Relaxed structures: NaGaCl3Br

The Cl and Br atoms of NaGaCl3Br were arranged in different patterns on the sites that they share. All patterns used one cell of 12 atoms with 8 of these sites, and the atoms and the lattice relaxed.

NaGaCl3Br (P1), relaxed in PBEsol (GPAW):
12
Lattice="-6.9509 -0.1022 -0.0575 -0.2439 -0.139 -7.0131 -0.0667 -7.226 -0.0063" pbc="T T T"
Cl -5.967 -5.168 -6.859
Cl -1.494 -2.402 -6.78
Na -0.411 -7.303 -5.715
Ga -7.169 -3.808 -5.593
Cl -1.46 -5.051 -4.292
Br -5.817 -2.39 -4.301
Cl -4.881 -5.997 -3.306
Cl -2.337 -1.434 -3.321
Na -3.732 -3.671 -2.234
Ga -3.605 -7.301 -2.061
Br -2.253 -5.882 -0.769
Cl -4.78 -1.42 -0.811

NaGaCl3Br (P1), relaxed in r2SCAN (VASP):
12
Lattice="-6.9991 -0.1139 -0.0519 -0.2397 -0.1652 -7.0266 -0.0788 -7.2368 -0.0326" pbc="T T T"
Cl -6.023 -5.188 -6.871
Cl -1.477 -2.444 -6.796
Na -0.446 -7.335 -5.751
Ga -7.216 -3.85 -5.615
Cl -1.452 -5.055 -4.327
Br -5.873 -2.446 -4.32
Cl -4.897 -6.037 -3.325
Cl -2.364 -1.431 -3.316
Na -3.787 -3.691 -2.247
Ga -3.636 -7.329 -2.092
Br -2.293 -5.925 -0.797
Cl -4.792 -1.411 -0.823

NaGaCl3Br (Cm), Cm order with 44% unlike pairs, relaxed in r2SCAN (VASP):
{"group": "Cm", "cell": {"a": 9.869, "b": 10.102, "c": 7.207, "beta": 90.78}, "sites": [["Br", "4b", 0.0112, 0.3146, 0.8206], ["Cl", "2a", 0.1543, 0.5, 0.229], ["Cl", "2a", 0.187, 0, 0.6623], ["Cl", "2a", 0.3051, 0, 0.1648], ["Cl", "2a", 0.3375, 0.5, 0.7026], ["Cl", "4b", 0.4887, 0.3275, 0.3146], ["Ga", "2a", 0.4967, 0.5, 0.4967], ["Ga", "2a", 0.4983, 0, 0.0118], ["Na", "2a", 0.0315, 0, 0.0015], ["Na", "2a", 0.455, 0, 0.5009]]}

NaGaCl3Br (Cc), unstable to distortion according to a learned potential, relaxed in r2SCAN (VASP):
{"group": "Cc", "cell": {"a": 9.897, "b": 10.174, "c": 7.156, "beta": 90.11}, "sites": [["Br", "4a", 0.4544, 0.4171, 0.2103], ["Cl", "4a", 0.1329, 0.2451, 0.3088], ["Cl", "4a", 0.2819, 0.2478, 0.8086], ["Cl", "4a", 0.4616, 0.063, 0.1584], ["Ga", "4a", 0.4577, 0.2478, 0.9945], ["Na", "4a", 0.4581, 0.2027, 0.4992]]}
